Trigonal Zn3SiS2F6 from first principles

This crystal was built from Hg3SiS2F6 (P-3m1) by replacing Hg by Zn.

How was it computed?
The geometry is from HSE06+D3 (VASP, 520 eV cutoff) under symmetry constraints. Values from r2SCAN+D3(BJ) (VASP) and the machine-learned potential SevenNet-l3i5+D3(BJ) follow a separate relaxation.

Computing times, on virtual CPUs of a shared AMD EPYC server
Method | k-points | One run
HSE06+D3 (VASP) | 3×3×4 | 10 min on 16 CPUs
r2SCAN+D3(BJ) (VASP) | 4×4×6 | 4.8 min on 2 CPUs
MS0 (VASP) | 4×4×6 | 5.4 min on 2 CPUs
DD-r2SCANH (VASP) | 2×2×3 | 3.4 min on 4 CPUs
HSE06+BSE (VASP) | 4×4×6 | 26 min on 16 CPUs
SevenNet-l3i5+D3(BJ) | n/a | under 1 s on 1 CPU
One run is the wall time to compute the 12-atom cell from scratch, at fixed geometry with those k-points, plus any analysis of its bands, orbitals and charges, which differs between methods. One run of DD-r2SCANH (VASP) leaves out the run for its permittivity. Semilocal runs correct the energies, forces and stresses of HSE06+D3 (VASP) for a coarse k-mesh, and a single run's time leaves them out. The time of a method with +BSE in its name includes its semilocal bands and screening, but not the run whose gap it borrows.

A machine-learned potential finds that this structure, once disturbed, distorts and gains at least 118 meV per atom. The formation energy's elemental references include the S8 molecule. HSE06+D3 (VASP): In tests on layered crystals, this functional mostly had a layer's own lattice within 1%, but put the layers 2 to 3% too far apart. The HSE06+D3 k-mesh is coarse, which can put its gap about 0.05 eV off.

Where are the atoms?
The crystal is trigonal (P-3m1). Its primitive cell in fractional coordinates:
a, b, c = 7.111, 7.111, 4.454 Å; α, β, γ = 90°, 90°, 120°
F 0.2263 0.1132 0.2827
F 0.7737 0.8868 0.7173
F 0.8868 0.1132 0.2827
F 0.1132 0.8868 0.7173
F 0.8868 0.7737 0.2827
F 0.1132 0.2263 0.7173
Si 0 0 0.5
S 0.6667 0.3333 0.1631
S 0.3333 0.6667 0.8369
Zn 0.5 0.5 0
Zn 0.5 0 0
Zn 0 0.5 0

What does the calculation predict?
Method | Band gap (eV) | Formation energy (eV/atom) | Volume per atom (Å³) | Harmonic-mean electron mass (m_e)
HSE06+D3 | 4.75 | n/a | 16.25 | n/a
r2SCAN+D3(BJ) | 3.84 | −2.145 | 15.57 | 0.453
SevenNet-l3i5+D3(BJ) | n/a | −1.952 | 16.62 | n/a

In HSE06+D3 the gap is indirect. The hybrid DD-r2SCANH in the program VASP disagrees on the band gap, giving 6.12 eV. Excitons were added by the Bethe-Salpeter equation (HSE06+BSE, in VASP), on PBEsol bands moved rigidly to the gap of HSE06+D3. In tests, such excitons' binding energies lay up to 35% above those of published calculations. The ions are held still. In a polar crystal their screening weakens the real binding, at times severalfold if it is well under 1 eV. The equation's k-mesh and limited bands can put its refractive index 5% off, or 10% near the absorption edge. HSE06's gap is often 1 to 3 eV too narrow in a wide-gap crystal, and about 1 eV in a thin film, which puts the excitons too low by as much, and an index up to 15% too high. In HSE06+BSE, the lowest direct exciton's binding energy is 0.74 eV and the mean refractive index at 589 nm is 1.93. The binding energy counts from the smallest direct gap, and that exciton is dark or weak.

What is known of its stability?
At 0 K, SevenNet-l3i5+D3(BJ) finds it unstable against strain.